Relaxed structures: ScInGe2O7

One point defect at a time was put into ScInGe2O7: O vacancy (site 1 of 4); In interstitial. The perfect cell has 33 atoms. Its lattice was held, and the atoms relaxed.

ScInGe2O7 (C2), relaxed in r2SCAN+rVV10:
{"group": "C2", "cell": {"a": 6.648, "b": 8.714, "c": 4.91, "beta": 102.66}, "sites": [["Ge", "4c", 0.2331, 0.999, 0.4073], ["In", "2a", 0, 0.3008, 0], ["O", "2b", 0, 0.0319, 0.5], ["O", "4c", 0.0905, 0.4963, 0.2705], ["O", "4c", 0.2272, 0.8314, 0.2112], ["O", "4c", 0.2492, 0.1636, 0.2059], ["Sc", "2a", 0, 0.6863, 0]]}

A neutral O vacancy (site 1 of 4) in ScInGe2O7 (C2), 33-atom cell, relaxed in r2SCAN:
32
Lattice="-5.5893 0 -4.7774 -4.3978 -4.3761 4.8217 -4.3978 4.3761 4.8217" pbc="T T T"
Ge -4.374 -0.115 -2.762
O -6.066 -0.161 -2.353
Ge -7.72 -0.098 -1.903
O -3.621 -0.202 -1.174
O -7.95 1.367 -0.962
O -8.06 -1.529 -0.948
Sc -9.824 1.606 0.034
In -6.592 2.707 -0.003
Sc -6.784 -2.792 0.095
O -5.192 1.449 0.993
O -8.591 2.863 1.011
O -8.638 -2.994 1.126
O -5.615 -1.374 1.094
O -2.99 -0.069 1.342
O -9.602 -0.007 1.341
Ge -5.621 0.101 2.027
O -7.191 0.533 2.635
Ge -8.833 0.042 2.925
O -11.546 0.011 3.484
O -4.697 0.027 3.513
O -5.781 -3.011 3.821
O -8.987 -1.466 3.799
O -9.322 1.413 3.909
Sc -7.657 -2.83 4.794
In -4.44 -1.748 4.821
In -8.023 2.52 5.146
O -6.153 1.56 5.609
O -6.461 -1.383 5.776
O -10.783 -0.026 6.205
Ge -6.612 0.145 6.636
O -8.279 0.717 6.738
Ge -9.665 -0.152 7.697

A neutral O vacancy (site 1 of 4) in ScInGe2O7 (C2), 33-atom cell, relaxed in PBEsol:
32
Lattice="-5.5639 0 -4.7956 -4.3686 -4.3865 4.8293 -4.3686 4.3865 4.8293" pbc="T T T"
Ge -4.285 -0.112 -2.795
O -6.009 -0.2 -2.417
Ge -7.657 -0.102 -1.927
O -3.591 -0.2 -1.162
O -8.011 -1.541 -0.967
O -7.898 1.367 -0.977
Sc -9.762 1.589 0.036
In -6.556 2.717 -0.015
Sc -6.752 -2.783 0.078
O -5.151 1.479 1.004
O -8.537 2.855 0.98
O -8.586 -2.973 1.112
O -5.59 -1.377 1.085
O -2.994 -0.062 1.344
O -9.565 -0.004 1.34
Ge -5.572 0.105 2.026
O -7.146 0.558 2.641
Ge -8.788 0.039 2.932
O -11.469 0.021 3.486
O -4.655 0.029 3.528
O -5.761 -3.006 3.828
O -8.934 -1.481 3.809
O -9.272 1.415 3.925
Sc -7.613 -2.837 4.807
In -4.415 -1.752 4.825
In -7.969 2.526 5.15
O -6.113 1.565 5.614
O -6.421 -1.402 5.788
O -10.802 -0.014 6.233
Ge -6.567 0.138 6.645
O -8.25 0.701 6.731
Ge -9.635 -0.158 7.724

A neutral O vacancy (site 1 of 4) in ScInGe2O7 (C2), 33-atom cell, relaxed in r2SCAN+rVV10:
32
Lattice="-5.5871 0 -4.7735 -4.3848 -4.357 4.8046 -4.3848 4.357 4.8046" pbc="T T T"
Ge -4.363 -0.119 -2.757
O -6.056 -0.168 -2.353
Ge -7.713 -0.101 -1.914
O -3.612 -0.207 -1.171
O -8.055 -1.534 -0.965
O -7.94 1.366 -0.98
Sc -9.814 1.614 0.01
In -6.579 2.69 -0.016
Sc -6.777 -2.777 0.089
O -5.176 1.451 0.988
O -8.571 2.843 1.001
O -8.622 -2.974 1.122
O -5.613 -1.368 1.088
O -2.984 -0.07 1.331
O -9.584 -0.003 1.318
Ge -5.61 0.104 2.02
O -7.175 0.552 2.632
Ge -8.817 0.048 2.899
O -11.528 0.009 3.466
O -4.683 0.025 3.501
O -5.767 -2.999 3.799
O -8.966 -1.461 3.772
O -9.313 1.415 3.881
Sc -7.638 -2.815 4.771
In -4.427 -1.745 4.806
In -8.007 2.502 5.122
O -6.135 1.561 5.592
O -6.44 -1.382 5.758
O -10.763 -0.031 6.182
Ge -6.59 0.145 6.615
O -8.262 0.709 6.703
Ge -9.642 -0.161 7.667

A neutral In interstitial in ScInGe2O7 (C2), 33-atom cell, relaxed in r2SCAN:
34
Lattice="-5.5893 0 -4.7774 -4.3978 -4.3761 4.8217 -4.3978 4.3761 4.8217" pbc="T T T"
Ge -4.877 0.294 -2.744
Ge -7.993 0.182 -1.88
O -6.265 0.83 -1.852
O -3.659 -0.081 -1.52
O -8.412 1.728 -1.14
O -7.853 -1.363 -1.042
In -6.439 2.41 -0.252
Sc -6.663 -2.793 -0.105
O -8.578 -2.959 0.932
O -4.966 1.203 0.908
O -5.555 -1.537 1.034
O -9.424 0.003 1.139
O -2.615 -0.058 1.179
O -9.643 3.195 1.244
Ge -5.597 -0.055 1.923
In -7.557 2.404 2.145
O -7.142 0.237 2.674
Ge -8.973 -0.087 2.836
O -10.992 -0.139 3.322
O -4.531 -0.09 3.317
O -5.732 2.87 3.458
O -9.123 1.542 3.582
O -5.72 -2.966 3.706
O -8.839 -1.576 3.723
Sc -7.563 -2.897 4.71
In -4.316 -1.703 4.677
Sc -4.526 1.761 4.732
In -7.866 2.511 5.198
O -6.281 1.186 5.66
O -6.319 -1.602 5.755
O -10.251 0.133 5.905
Ge -6.516 -0.177 6.713
Ge -9.685 0.038 7.536
O -7.948 0.195 7.622

A neutral In interstitial in ScInGe2O7 (C2), 33-atom cell, relaxed in PBEsol:
34
Lattice="-5.5639 0 -4.7956 -4.3686 -4.3865 4.8293 -4.3686 4.3865 4.8293" pbc="T T T"
Ge -4.838 0.284 -2.743
Ge -7.988 0.163 -1.88
O -6.245 0.823 -1.865
O -3.62 -0.09 -1.496
O -8.382 1.741 -1.148
O -7.793 -1.38 -1.023
In -6.412 2.405 -0.305
Sc -6.608 -2.807 -0.094
O -8.496 -2.963 0.947
O -4.939 1.21 0.901
O -5.426 -1.579 1.023
O -9.407 0.026 1.122
O -2.6 -0.055 1.174
O -9.585 3.188 1.239
Ge -5.536 -0.083 1.906
In -7.496 2.378 2.087
O -7.092 0.211 2.65
Ge -8.934 -0.089 2.827
O -10.928 -0.108 3.323
O -4.474 -0.095 3.322
O -5.729 2.869 3.494
O -9.047 1.548 3.595
O -5.715 -2.944 3.709
O -8.79 -1.598 3.707
Sc -7.522 -2.875 4.735
In -4.281 -1.724 4.702
Sc -4.502 1.765 4.755
In -7.769 2.597 5.075
O -6.301 1.214 5.644
O -6.292 -1.595 5.777
O -10.208 0.119 5.915
Ge -6.501 -0.15 6.724
Ge -9.658 0.044 7.561
O -7.912 0.194 7.697

A neutral In interstitial in ScInGe2O7 (C2), 33-atom cell, relaxed in r2SCAN+rVV10:
34
Lattice="-5.5871 0 -4.7735 -4.3848 -4.357 4.8046 -4.3848 4.357 4.8046" pbc="T T T"
Ge -4.876 0.297 -2.734
Ge -7.995 0.187 -1.892
O -6.262 0.826 -1.84
O -3.657 -0.087 -1.513
O -8.408 1.745 -1.169
O -7.845 -1.363 -1.062
In -6.432 2.401 -0.258
Sc -6.656 -2.776 -0.12
O -8.555 -2.943 0.926
O -4.95 1.216 0.914
O -5.556 -1.523 1.019
O -9.389 0.009 1.115
O -2.598 -0.061 1.161
O -9.638 3.185 1.232
Ge -5.589 -0.047 1.916
In -7.552 2.391 2.128
O -7.123 0.238 2.689
Ge -8.957 -0.087 2.815
O -10.965 -0.138 3.297
O -4.51 -0.088 3.301
O -5.735 2.851 3.444
O -9.106 1.545 3.56
O -5.712 -2.941 3.668
O -8.822 -1.581 3.691
Sc -7.543 -2.883 4.684
In -4.3 -1.704 4.657
Sc -4.513 1.756 4.714
In -7.852 2.49 5.186
O -6.266 1.169 5.636
O -6.289 -1.609 5.739
O -10.206 0.121 5.862
Ge -6.504 -0.187 6.696
Ge -9.662 0.032 7.5
O -7.925 0.187 7.621
